Tetragonal Sr2NiTl2O6 from first principles

The starting structure is that of Tl2Ba2CuO6 (I4/mmm), with Cu replaced by Ni, and Ba replaced by Sr.

VASP relaxed the atoms and the lattice in PBE+U, with PBE PAW potentials (O, Ni_pv, Sr_sv, Tl_d), a 520 eV cutoff, Gaussian smearing of 0.05 eV, U = 6.2 eV on Ni d and 4×4×4 k-points along the computed cell's own vectors. r2SCAN was run once at that geometry, with no U, from the same starting spins. The spins are collinear and spin–orbit coupling is left out, so no moment has an orbital part. An atom's moment is the part within a sphere round it, so the atoms' moments needn't add up to the cell's. In a test, such moments on V to Ni lay typically 0.2 to 0.4 μB from measured ordered moments. In a test, a search of spin orders like the one below ended with antiparallel spins for three in four known antiferromagnets, and with parallel ones for seven in eight ferromagnets.

Computing times, on virtual CPUs of a shared server
Method | k-points | Work | Runs | Total CPU time
PBE+U (VASP) | 4×4×4 | 1 cell of 22 atoms, relaxed | 14 | 15 h
r2SCAN (VASP) | 4×4×4 | 1 cell of 22 atoms, fixed geometry | 1 | 7.4 h
A total includes any relaxation, mostly from another method's geometry, and further runs for band edges, spin states, other properties or references, whose cells and meshes can differ.

In a metal, r2SCAN tends to overstate moments. The PBE+U formation energy is against the pure elements, each relaxed by the same method but with no U on Ni. It includes the fitted corrections of Wang et al. (2021) that the Materials Project uses: −0.687 eV for each O and −2.541 eV for each Ni. In a test on known compounds, such values lay typically 0.05 eV per atom from measured enthalpies, and over 0.18 in one case of ten. It doesn't show whether the crystal is stable against other compounds.

The crystal is tetragonal (I4/mmm). Its 22-atom cell in POSCAR format:
Sr2NiTl2O6
1.0
3.8157 3.8157 0
-3.8157 3.8157 0
-1.9078 1.9078 11.4989
O Ni Sr Tl
12 2 4 4
Direct
0.5 0.7086 0.5827
0.5 0.2914 0.4173
0.5 0.1114 0.7772
0.5 0.8886 0.2228
0.75 0.75 0
0.75 0.25 0
0 0.2086 0.5827
0 0.7914 0.4173
0 0.6114 0.7772
0 0.3886 0.2228
0.25 0.25 0
0.25 0.75 0
0.5 0 0
0 0.5 0
0.5 0.5772 0.8456
0.5 0.4228 0.1544
0 0.0772 0.8456
0 0.9228 0.1544
0.5 0.8 0.4
0.5 0.2 0.6
0 0.3 0.4
0 0.7 0.6

Spin moments in μB, in the same order of atoms:
PBE+U: −0.01 −0.01 0.01 0.01 0.00 0.00 0.01 0.01 −0.01 −0.01 0.00 0.00 1.62 −1.62 0.00 0.00 0.00 0.00 −0.01 −0.01 0.01 0.01
r2SCAN: 0.00 0.00 0.00 0.00 0.01 0.01 0.00 0.00 0.00 0.00 0.01 0.01 0.06 0.06 0.00 0.00 0.00 0.00 0.00 0.00 0.00 0.00

Property | Method and value
Net spin moment of the 22-atom cell | PBE+U gives 0.00 μB, r2SCAN gives 0.12 μB
Formation energy | PBE+U gives −1.771 eV/atom
Volume | PBE+U gives 15.22 Å³ per atom

In PBE+U the state given has antiparallel spins that cancel, and no gap or one of under 0.1 eV. Its spins started with sizes of 3 μB on Ni. The cell was doubled to hold this order. The crystal was first relaxed from a start with parallel spins, and two other patterns of signs were then tried at that geometry. The lower lay 28 meV per atom of Ni below the first state, so it was relaxed in its turn and is the one given. The first had parallel spins, with a net moment of 3.71 μB for this cell. An order that wasn't tried may lie lower. The relaxation kept the symmetry of the atoms and their starting spins. Any distortions of under 0.02 Å were then averaged out. r2SCAN reached another spin state than PBE+U did.